Crystal record: HfNi4 (I4/m)

This crystal was built from TaNi4 (I4/m) by replacing Ta by Hf.

Our DFT code relaxed the cell in r2SCAN, with our DFT code's soft PAW datasets, plane waves to 500 eV, Gaussian smearing of 0.1 eV. A copy was also relaxed with the hybrid HSE06 (our DFT code), PBEsol (our DFT code) and the machine-learned potential MACE-MPA-0.

Computing times, on virtual CPUs of a shared AMD EPYC server
Method | k-points | One run
r2SCAN (our DFT code) | 11×11×11 | 62 s on 1 CPU
r2SCAN (VASP) | 11×11×11 | not given
PBEsol (our DFT code) | 11×11×11 | 48 s on 1 CPU
r2SCAN (our DFT code, second run) | 11×11×11 | 34 s on 1 CPU
r2SCAN-L (VASP) | 11×11×11 | not given
HSE06 (our DFT code) | 9×9×9 | 36 s on 6 CPUs
HISS (our DFT code) | 9×9×9 | 37 s on 6 CPUs
MACE-MPA-0 | n/a | under 1 s on 1 CPU
One run is the wall time to compute the 5-atom cell from scratch, at fixed geometry with those k-points, plus any analysis of its bands, orbitals and charges, which differs between methods.

The properties listed below are for a state with no moment on Ni. HSE06 tends to make a metal's bands too wide and its moments too large, so a GGA is often nearer to measurement. The density of states is a broadened average over interpolated bands, and can be 20% or more from the value at the Fermi level itself.

Property | r2SCAN | HSE06 | PBEsol | MACE-MPA-0
Formation energy (eV/atom) | −0.258 | −0.203 | −0.314 | −0.328
Volume per atom (Å³) | 12.28 | 12.33 | 12.15 | 12.59
Bulk modulus (GPa) | n/a | 188 | 200 | 151
Density of states at E_F (states/eV per atom) | 1.07 | 0.66 | 1.10 | n/a
Shear modulus (GPa) | n/a | 48 | 59 | 58
Debye temperature from elasticity (K) | n/a | 303 | 332 | 330
Highest phonon at Γ (cm⁻¹) | 251 | 237 | 253 | 193

It has no band gap in r2SCAN, and the states at the Fermi level are mainly Ni d. It has none in HSE06 or HISS either.

At 0 K, r2SCAN finds no imaginary vibration at the zone centre.

Tetragonal, I4/m (No. 87), with a = 5.797 Å, c = 3.656 Å
Ni 8h (0.188, 0.413, 0)
Hf 2a (0, 0, 0)